Computed properties of Cs2ZnSnTe4 (I-42m)

The starting structure is a calculated one, made by putting other elements into a structure from the Materials Project or the Crystallography Open Database and relaxing it with the learned potential PET-OMat.

Structure relaxed by HSE06 in our DFT code. Relaxed separately: r2SCAN (our DFT code), r2SCAN+D3(BJ)+SOC (our DFT code) and the machine-learned potential PET-OMat-S.

Computing times, on virtual CPUs of a shared AMD EPYC server
Method | k-points | One run
HSE06 (our DFT code) | 3×3×3 | 1.9 min on 2 CPUs
r2SCAN (our DFT code) | 5×5×5 | 1.7 min on 1 CPU
r2SCAN+D3(BJ)+SOC (our DFT code) | 5×5×5 | 2.7 min on 2 CPUs
RS-DDH (VASP) | 3×3×3 | not given
PET-OMat-S | n/a | under 1 s on 1 CPU
One run is the wall time to compute the 8-atom cell from scratch, at fixed geometry with those k-points, plus any analysis of its bands, orbitals and charges, which differs between methods. One run of RS-DDH (VASP) leaves out the run for its permittivity. Semilocal runs correct the energies, forces and stresses of HSE06 (our DFT code) for a coarse k-mesh, and a single run's time leaves them out.

The HSE06 k-mesh is coarse, which can put its gap about 0.05 eV off.

data_Cs2ZnSnTe4
_symmetry_space_group_name_H-M 'I-42m'
_symmetry_Int_Tables_number 121
_cell_length_a 9.26
_cell_length_b 9.26
_cell_length_c 7.386
_cell_angle_alpha 90
_cell_angle_beta 90
_cell_angle_gamma 90
loop_
_atom_site_label
_atom_site_fract_x
_atom_site_fract_y
_atom_site_fract_z
Zn1 0 0 0
Sn1 0 0 0.5
Te1 0.3442 0.3442 0.2531
Cs1 0 0.5 0

Zn has 4 Te at 2.74 Å; Sn has 4 Te at 2.77 Å.

Band gap (eV): HSE06 gives 1.70, r2SCAN gives 1.19, r2SCAN+D3(BJ)+SOC gives 0.86
Formation energy (eV/atom): HSE06 gives −0.765, r2SCAN gives −0.802, r2SCAN+D3(BJ)+SOC gives −0.793, PET-OMat-S gives −0.665
Volume per atom (Å³): HSE06 gives 39.59, r2SCAN gives 39.18, r2SCAN+D3(BJ)+SOC gives 37.91, PET-OMat-S gives 40.57
Bulk modulus (GPa): HSE06 gives 15, r2SCAN gives 17, PET-OMat-S gives 14
Harmonic-mean electron mass (m_e): r2SCAN gives 0.444, r2SCAN+D3(BJ)+SOC gives 0.421
Harmonic-mean hole mass (m_e): r2SCAN gives 0.57, r2SCAN+D3(BJ)+SOC gives 0.47

In HSE06 the gap is indirect.

At 0 K, PBEsol in our DFT code finds no imaginary vibration at the zone centre.